Relaxed structures: Mg7ZnO8

The amount of Cl in Mg7ZnO8 was varied, by putting it in place of one O atom (site 4 of 4) in cells of 32 and 16 atoms. In each cell the atoms and the lattice relaxed.

Mg7ZnO8 (P2/m), relaxed in revPBE+D3(BJ) (SIESTA):
{"group": "P2/m", "cell": {"a": 5.177, "b": 2.99, "c": 9.913, "beta": 100.01}, "sites": [["Mg", "1b", 0, 0.5, 0], ["Mg", "1c", 0, 0, 0.5], ["Mg", "1d", 0.5, 0, 0], ["Mg", "2m", 0.2506, 0, 0.2507], ["Mg", "2n", 0.2511, 0.5, 0.7518], ["O", "2m", 0.125, 0, 0.8756], ["O", "2m", 0.3723, 0, 0.6282], ["O", "2n", 0.1204, 0.5, 0.3735], ["O", "2n", 0.3747, 0.5, 0.125], ["Zn", "1h", 0.5, 0.5, 0.5]]}

Cl substituting for O (site 4 of 4) in Mg7ZnO8 (P2/m), 6.25% Cl, relaxed in r2SCAN (VASP):
32
Lattice="0.9332 -5.1584 3.0384 0.9332 -5.1584 -3.0384 9.2295 5.1416 0" pbc="T T T"
Mg 3.64 -6.487 -1.519
Mg 0.955 -5.165 -1.519
O 4.46 -4.621 -1.519
Mg 8.313 -3.872 -1.519
O 1.836 -3.229 -1.519
Zn 5.273 -2.726 -1.519
O 9.285 -1.95 -1.519
Cl 6.474 -0.676 -1.519
Mg 5.854 -5.081 -0.118
O 6.182 1.903 -0.07
Mg 4.123 -9.019 -0.02
Mg 1.449 -7.742 -0.015
O 4.967 -7.044 -0.013
O 2.286 -5.804 0.007
O 9.763 -4.545 -0.002
Mg 3.19 -3.861 0.02
Mg 0.516 -2.584 0.015
O 4.034 -1.886 0.013
O 1.353 -0.646 -0.007
O 8.829 0.613 0.002
O 7.115 -3.255 0.07
Mg 8.019 -1.368 0.112
Mg 4.921 0.077 0.118
Mg 3.663 -6.439 1.519
Mg 0.971 -5.139 1.519
O 4.587 -4.529 1.519
Mg 8.499 -3.754 1.519
O 1.837 -3.233 1.519
Zn 5.622 -2.586 1.519
O 9.351 -1.929 1.519
O 6.489 -0.618 1.519
Mg 8.019 -1.368 2.926

Cl substituting for O (site 4 of 4) in Mg7ZnO8 (P2/m), 6.25% Cl, relaxed in PBE (VASP):
32
Lattice="0.947 -5.2237 3.0781 0.947 -5.2237 -3.0781 9.3366 5.2013 0" pbc="T T T"
Mg 3.691 -6.569 -1.539
Mg 0.967 -5.231 -1.539
O 4.532 -4.673 -1.539
Mg 8.415 -3.927 -1.539
O 1.859 -3.271 -1.539
Zn 5.334 -2.758 -1.539
O 9.395 -1.981 -1.539
Cl 6.553 -0.692 -1.539
Mg 5.928 -5.146 -0.116
O 6.245 1.918 -0.061
Mg 1.471 -7.841 -0.016
O 5.031 -7.135 -0.009
O 2.318 -5.878 0.006
O 9.88 -4.608 0
Mg 3.23 -3.909 0.023
Mg 0.524 -2.618 0.016
O 4.084 -1.912 0.009
O 1.37 -0.654 -0.006
O 8.933 0.616 0
O 7.193 -3.305 0.061
Mg 8.116 -1.391 0.115
Mg 4.981 0.078 0.116
Mg 3.709 -6.522 1.539
Mg 0.985 -5.203 1.539
O 4.642 -4.593 1.539
Mg 8.596 -3.805 1.539
O 1.861 -3.274 1.539
Zn 5.691 -2.615 1.539
O 9.458 -1.96 1.539
O 6.572 -0.628 1.539
Mg 8.116 -1.391 2.963
Mg 3.23 -3.909 3.055

Cl substituting for O (site 4 of 4) in Mg7ZnO8 (P2/m), 6.25% Cl, relaxed in revPBE+D3(BJ) (SIESTA):
32
Lattice="0.9261 -5.2003 3.0542 0.9261 -5.2003 -3.0542 9.25 5.1997 0" pbc="T T T"
Mg 0.943 -5.204 -1.527
O 4.468 -4.643 -1.527
Mg 8.327 -3.89 -1.527
O 1.835 -3.253 -1.527
Zn 5.365 -2.77 -1.527
O 9.279 -1.945 -1.527
Cl 6.477 -0.658 -1.527
Mg 5.857 -5.13 -0.116
Mg 1.437 -7.803 -0.015
O 4.998 -7.109 -0.011
O 2.285 -5.853 0.005
O 9.752 -4.558 -0.002
Mg 3.201 -3.888 0.019
O 7.067 -3.261 0.042
Mg 0.511 -2.603 0.015
O 4.072 -1.909 0.011
O 1.359 -0.653 -0.005
O 8.826 0.642 0.002
O 6.141 1.94 -0.042
Mg 8.011 -1.354 0.118
Mg 4.931 0.071 0.116
Mg 3.677 -6.5 1.527
Mg 0.97 -5.179 1.527
O 4.589 -4.577 1.527
Mg 8.479 -3.76 1.527
O 1.838 -3.258 1.527
Zn 5.583 -2.59 1.527
O 9.355 -1.929 1.527
Mg 2.713 -1.337 1.527
O 6.505 -0.609 1.527
Mg 8.011 -1.354 2.936
Mg 3.201 -3.888 3.036

Cl substituting for O (site 4 of 4) in Mg7ZnO8 (P2/m), 12.5% Cl, relaxed in r2SCAN (VASP):
16
Lattice="0 0 -3.0091 0.8617 -5.2741 0 -11.1282 -0.2882 0" pbc="T T T"
Mg -10.142 -5.496 -1.505
O -6.661 -4.994 -1.505
Mg -1.732 -3.792 -1.505
O -9.361 -3.58 -1.505
Zn -4.477 -3.216 -1.505
O -0.845 -1.922 -1.505
Mg -8.436 -1.611 -1.505
Cl -4.194 -0.638 -1.505
O -0.544 -4.647 0
Mg -7.801 -4.064 0
O -2.962 -3.101 0
Mg -10.569 -2.862 0
O -7.235 -2.171 0
Mg -2.048 -1.324 0
O -9.822 -0.939 0
Mg -6.434 -0.429 0

Cl substituting for O (site 4 of 4) in Mg7ZnO8 (P2/m), 12.5% Cl, relaxed in PBE (VASP):
16
Lattice="0 0 -3.0449 0.8677 -5.3518 0 -11.2456 -0.2989 0" pbc="T T T"
Mg -10.251 -5.58 -1.522
O -6.716 -5.063 -1.522
Mg -1.759 -3.854 -1.522
O -9.459 -3.641 -1.522
Zn -4.538 -3.267 -1.522
O -0.853 -1.961 -1.522
Mg -8.526 -1.632 -1.522
Cl -4.259 -0.643 -1.522
O -0.563 -4.731 0
Mg -7.868 -4.114 0
O -3 -3.144 0
Mg -10.676 -2.907 0
O -7.317 -2.202 0
Mg -2.066 -1.354 0
O -9.927 -0.959 0
Mg -6.491 -0.453 0

Cl substituting for O (site 4 of 4) in Mg7ZnO8 (P2/m), 12.5% Cl, relaxed in revPBE+D3(BJ) (SIESTA):
16
Lattice="0 0 -3.0404 0.838 -5.2868 0 -10.7809 -0.2821 0" pbc="T T T"
Mg -9.845 -5.512 -1.52
O -6.344 -5.036 -1.52
Mg -1.833 -3.75 -1.52
O -8.989 -3.586 -1.52
Zn -4.768 -3.176 -1.52
O -0.826 -1.895 -1.52
Mg -8.065 -1.658 -1.52
Cl -4.012 -0.591 -1.52
O -0.527 -4.61 0
Mg -7.541 -4.166 0
O -3.023 -3.077 0
Mg -10.264 -2.887 0
O -6.761 -2.245 0
Mg -2.07 -1.307 0
O -9.421 -0.933 0
Mg -6.031 -0.404 0
